Computed properties of Ba4Au3 (C2/m)

The starting structure is a calculated one from the Alexandria database (agm005533414).

Structure relaxed by r2SCAN in our DFT code. Relaxed separately: the hybrid HSE06 (our DFT code), PBEsol (our DFT code) and the machine-learned potential PET-OMat-S.

Computing times, on virtual CPUs of a shared AMD EPYC server
Method | k-points | One run
r2SCAN (our DFT code) | 8×5×8 | 2.5 min on 1 CPU
PBEsol (our DFT code) | 8×5×8 | 1.7 min on 1 CPU
MS-PBEl (VASP) | 8×5×8 | not given
r2SCAN+SOC (our DFT code) | 8×5×8 | 2.2 min on 12 CPUs
HISS (our DFT code) | 7×4×7 | 58 s on 8 CPUs
HSE06 (our DFT code) | 7×4×7 | 58 s on 8 CPUs
PET-OMat-S | n/a | under 1 s on 1 CPU
One run is the wall time to compute the 7-atom cell from scratch, at fixed geometry with those k-points, plus any analysis of its bands, orbitals and charges, which differs between methods.

HSE06 tends to make a metal's bands too wide and its moments too large, so a GGA is often nearer to measurement. The density of states is a broadened average over interpolated bands, and can be 20% or more from the value at the Fermi level itself.

The crystal is monoclinic (C2/m). Its primitive cell in JSON:
{"lattice_angstrom": [[0.0, 4.7777, 0.0], [-3.9124, 0.0, 7.1761], [8.6334, -2.3888, 0.0293]], "species": ["Ba", "Ba", "Ba", "Ba", "Au", "Au", "Au"], "fractional": [[0.1309, 0.4593, 0.2619], [0.8691, 0.5407, 0.7381], [0.3729, 0.0341, 0.7458], [0.6271, 0.9659, 0.2542], [0.0, 0.0, 0.0], [0.2532, 0.2523, 0.5064], [0.7468, 0.7477, 0.4936]]}

Property | r2SCAN | HSE06 | PBEsol | PET-OMat-S
Formation energy (eV/atom) | −0.674 | −0.593 | −0.562 | −0.627
Volume per atom (Å³) | 42.36 | 43.45 | 39.76 | 43.65
Bulk modulus (GPa) | 21 | 19 | 22 | 19
Density of states within 0.4 eV of E_F (states/eV per atom) | 0.70 | 0.60 | 0.66 | n/a
Shear modulus (GPa) | 9 | 8 | 9 | 7
Debye temperature from elasticity (K) | 112 | 109 | 110 | 100

It has no band gap in r2SCAN. It has none in HISS or HSE06 either.

At 0 K, PBEsol finds no imaginary vibration at the zone centre.